Relaxed structures: KBe4As3

In KBe4As3, every Be atom was replaced by Mg, Mn, Cu or Zn. Each began in the structure of KBe4As3, and the atoms and the lattice relaxed within its symmetry.

KBe4As3 (P4/mmm), relaxed in PBEsol (Quantum ESPRESSO):
{"group": "P4/mmm", "cell": {"a": 3.738, "c": 9.734}, "sites": [["As", "1b", 0, 0, 0.5], ["As", "2h", 0.5, 0.5, 0.2211], ["Be", "4i", 0, 0.5, 0.3496], ["K", "1a", 0, 0, 0]]}

KBe4As3 (P4/mmm), relaxed in PBEsol+D3 (GPAW):
{"group": "P4/mmm", "cell": {"a": 3.712, "c": 9.63}, "sites": [["As", "1b", 0, 0, 0.5], ["As", "2h", 0.5, 0.5, 0.218], ["Be", "4i", 0, 0.5, 0.3486], ["K", "1a", 0, 0, 0]]}

KBe4As3 (P4/mmm), relaxed in optPBE-vdW (VASP):
{"group": "P4/mmm", "cell": {"a": 3.789, "c": 9.893}, "sites": [["As", "1b", 0, 0, 0.5], ["As", "2h", 0.5, 0.5, 0.2229], ["Be", "4i", 0, 0.5, 0.3494], ["K", "1a", 0, 0, 0]]}

KMg4As3 (P4/mmm), relaxed in PBEsol (Quantum ESPRESSO):
{"group": "P4/mmm", "cell": {"a": 4.417, "c": 10.233}, "sites": [["As", "1b", 0, 0, 0.5], ["As", "2h", 0.5, 0.5, 0.1985], ["K", "1a", 0, 0, 0], ["Mg", "4i", 0, 0.5, 0.3351]]}

KMg4As3 (P4/mmm), relaxed in optPBE-vdW (VASP):
{"group": "P4/mmm", "cell": {"a": 4.456, "c": 10.408}, "sites": [["As", "1b", 0, 0, 0.5], ["As", "2h", 0.5, 0.5, 0.2009], ["K", "1a", 0, 0, 0], ["Mg", "4i", 0, 0.5, 0.3357]]}

KMn4As3 (P4/mmm), spin-polarized, relaxed in PBEsol (Quantum ESPRESSO):
{"group": "P4/mmm", "cell": {"a": 3.846, "c": 9.571}, "sites": [["As", "1b", 0, 0, 0.5], ["As", "2h", 0.5, 0.5, 0.2047], ["K", "1a", 0, 0, 0], ["Mn", "4i", 0, 0.5, 0.3539]]}

KMn4As3 (P4/mmm), spin-polarized, relaxed in optPBE-vdW (VASP) (doubtful: it relaxed to a cell whose proportions differ from the given one's by over 8%):
{"group": "P4/mmm", "cell": {"a": 3.912, "c": 9.874}, "sites": [["As", "1b", 0, 0, 0.5], ["As", "2h", 0.5, 0.5, 0.207], ["K", "1a", 0, 0, 0], ["Mn", "4i", 0, 0.5, 0.3547]]}

KCu4As3 (P4/mmm), relaxed in PBEsol (Quantum ESPRESSO):
{"group": "P4/mmm", "cell": {"a": 4.001, "c": 9.047}, "sites": [["As", "1b", 0, 0, 0.5], ["As", "2h", 0.5, 0.5, 0.1988], ["Cu", "4i", 0, 0.5, 0.342], ["K", "1a", 0, 0, 0]]}

KCu4As3 (P4/mmm), relaxed in optPBE-vdW (VASP):
{"group": "P4/mmm", "cell": {"a": 4.11, "c": 9.263}, "sites": [["As", "1b", 0, 0, 0.5], ["As", "2h", 0.5, 0.5, 0.2008], ["Cu", "4i", 0, 0.5, 0.3407], ["K", "1a", 0, 0, 0]]}

KZn4As3 (P4/mmm), relaxed in PBEsol (Quantum ESPRESSO):
{"group": "P4/mmm", "cell": {"a": 4.096, "c": 10.048}, "sites": [["As", "1b", 0, 0, 0.5], ["As", "2h", 0.5, 0.5, 0.197], ["K", "1a", 0, 0, 0], ["Zn", "4i", 0, 0.5, 0.3374]]}

KZn4As3 (P4/mmm), relaxed in PBEsol+D3 (GPAW):
{"group": "P4/mmm", "cell": {"a": 4.053, "c": 9.954}, "sites": [["As", "1b", 0, 0, 0.5], ["As", "2h", 0.5, 0.5, 0.1946], ["K", "1a", 0, 0, 0], ["Zn", "4i", 0, 0.5, 0.3367]]}

KZn4As3 (P4/mmm), relaxed in optPBE-vdW (VASP):
{"group": "P4/mmm", "cell": {"a": 4.205, "c": 10.297}, "sites": [["As", "1b", 0, 0, 0.5], ["As", "2h", 0.5, 0.5, 0.1981], ["K", "1a", 0, 0, 0], ["Zn", "4i", 0, 0.5, 0.3369]]}
